Tetragonal Cs2CdSnCl6 from first principles

Cs2CdSnCl6 was derived from Cs2PbSnCl6 (P4/mmm; itself made from CsPbBr3 by substitution) by replacing Pb by Cd.

How was it computed?
Structure relaxed by PBEsol in the program VASP. Also run on that structure: the hybrid HSE06@PBE (GPAW) and r2SCAN (GPAW). Relaxed separately: the machine-learned potential PET-OMAD-S.

Computing times, on virtual CPUs of a shared server
Method | k-points | One run
PBEsol (VASP) | 4×4×2 | not given
r2SCAN (GPAW) | 4×4×2 | 2.2 min on 6 CPUs
HSE06@PBE (GPAW) | 3×3×1 | 64 s on 2 CPUs
PET-OMAD-S | n/a | under 1 s on 1 CPU
One run is the wall time to compute the 10-atom cell from scratch, at fixed geometry with those k-points, plus any analysis of its bands, orbitals and charges, which differs between methods.

A machine-learned potential finds that this structure, once disturbed, distorts and gains at least 6 meV per atom.

What does the calculation predict?
Property | Method and value
Band gap (eV) | PBEsol gives 0.09, HSE06@PBE gives 0.84, r2SCAN gives 0.44
Formation energy (eV/atom) | PBEsol gives −1.498, PET-OMAD-S gives −1.502
Volume per atom (Å³) | PBEsol gives 31.08, PET-OMAD-S gives 30.82
Bulk modulus (GPa) | PET-OMAD-S gives 28
Highest TO phonon at Γ (cm⁻¹) | PBEsol gives 232, PET-OMAD-S gives 240

What is known of its stability?
At 0 K, PBEsol finds it unstable, with imaginary vibration at the zone centre (down to 38i cm⁻¹).

Where are the atoms?
The crystal is tetragonal (P4/mmm). Its primitive cell in extended XYZ format, in Å:
10
Lattice="3.824 0 3.824 3.824 0 -3.824 0 10.6273 0" pbc="T T T"
Cl 1.912 0 1.912
Cl 1.912 0 -1.912
Cl 3.824 7.845 0
Cl 1.912 5.314 1.912
Cl 1.912 5.314 -1.912
Cl 3.824 2.782 0
Sn 3.824 0 0
Cs 0 7.82 0
Cs 0 2.808 0
Cd 3.824 5.314 0

Cd has 6 Cl at 2.53 to 2.70 Å; Sn has 6 Cl at 2.70 to 2.78 Å.